Computed properties of Y2AuZn3 (P4mm)

Y2AuZn3 was built from Y2AuAg3 (P4mm) by replacing Ag by Zn.

How was it computed?
The geometry is from PBEsol (our DFT code, 420 eV cutoff) under symmetry constraints. Values from the hybrid HSE06 (our DFT code), r2SCAN (our DFT code) and the hybrid HSE12 (our DFT code) follow a separate relaxation.

Computing times, on virtual CPUs of a shared AMD EPYC server
Method | k-points | One run
PBEsol (our DFT code) | 10×10×4 | 33 s on 1 CPU
r2SCAN (our DFT code) | 10×10×4 | 40 s on 1 CPU
HSE06 (our DFT code) | 8×8×3 | 88 s on 2 CPUs
HSE12 (our DFT code) | 8×8×3 | 1.8 min on 2 CPUs
One run is the wall time to compute the 6-atom cell from scratch, at fixed geometry with those k-points, plus any analysis of its bands, orbitals and charges, which differs between methods.

The cell's proportions changed by 30% as it relaxed. PBEsol: This metal's shear constants change too much with the k-mesh or smearing to give. HSE06 tends to make a metal's bands too wide and its moments too large, so a GGA is often nearer to measurement. HSE12 tends to make a metal's bands too wide and its moments too large, so a GGA is often nearer to measurement. HSE12 is a refit of the screened hybrid HSE06, with more exact exchange. The density of states is a broadened average over interpolated bands, and can be 20% or more from the value at the Fermi level itself.

Where are the atoms?
The crystal is tetragonal (P4mm). Its primitive cell in extended XYZ format, in Å:
6
Lattice="3.3154 0 0 0 3.3154 0 0 0 10.5639" pbc="T T T"
Y 0 0 10.558
Y 1.658 1.658 5.168
Zn 0 0 3.247
Zn 0 0 7.205
Zn 1.658 1.658 8.491
Au 1.658 1.658 1.876

What does the calculation predict?
Property | PBEsol | HSE06 | r2SCAN | HSE12
Formation energy (eV/atom) | −0.363 | −0.385 | −0.384 | n/a
Volume per atom (Å³) | 19.35 | 20.48 | 19.93 | 20.46
Bulk modulus (GPa) | 77 | 69 | 75 | 69
Density of states at E_F (states/eV per atom) | 0.72 | 0.46 | 0.61 | 0.40
Highest phonon at Γ (cm⁻¹) | 170 | 166 | 167 | 167

It has no band gap in PBEsol. It has none in HSE06 or HSE12 either. TM in the program VASP has no result, as its relaxation didn't settle in 14 steps. The machine-learned potential SevenNet-0 has no result, as it relaxes the crystal to another structure.

What is known of its stability?
At 0 K, PBEsol finds no imaginary vibration at the zone centre.